Relaxed structures: WMoTe4

Sheets with different numbers of (100) layers were taken from layered WMoTe4, stacked as in the bulk. Indices refer to the conventional cell of the ordered crystal (Cm). On the hexagonal axes of the simpler crystal in which Mo and W aren't told apart, (100) is of the type {0001}. Each sheet stands free in vacuum, and its atoms and in-plane lattice relaxed.

A sheet of WMoTe4 (Cm), 1 layer, relaxed in rVV10:
6
Lattice="3.5923 0 0 0 6.2244 0 0 0 16.6513" pbc="T T F"
Te 0 2.073 6.498
Te 1.796 5.189 6.501
Mo 1.796 1.042 8.327
W 0 4.144 8.327
Te 0 2.073 10.156
Te 1.796 5.189 10.154

A sheet of WMoTe4 (Cm), 2 layers, relaxed in rVV10:
12
Lattice="3.5976 0 0 0 6.2333 0 0 0 23.7717" pbc="T T F"
Te 0 2.075 6.488
Te 1.799 5.196 6.492
Mo 1.799 1.043 8.316
W 0 4.149 8.317
Te 0 2.075 10.143
Te 1.799 5.196 10.141
Te 0 0.005 13.634
Te 1.799 3.117 13.629
Mo 0 2.086 15.459
W 1.799 5.191 15.459
Te 0 0.005 17.282
Te 1.799 3.117 17.286

A sheet of WMoTe4 (Cm), 3 layers, relaxed in rVV10:
18
Lattice="3.5996 0 0 0 6.2369 0 0 0 30.892" pbc="T T F"
Te 0 2.076 6.482
Te 1.8 5.198 6.485
Mo 1.8 1.043 8.309
W 0 4.151 8.31
Te 0 2.076 10.135
Te 1.8 5.198 10.133
Te 0 0.004 13.624
Te 1.8 3.119 13.619
Mo 0 2.086 15.448
W 1.8 5.193 15.45
Te 0 0.004 17.271
Te 1.8 3.118 17.274
Te 1.8 1.047 20.762
Te 0 4.161 20.757
Mo 1.8 3.129 22.587
W 0 6.236 22.587
Te 1.8 1.047 24.409
Te 0 4.161 24.412
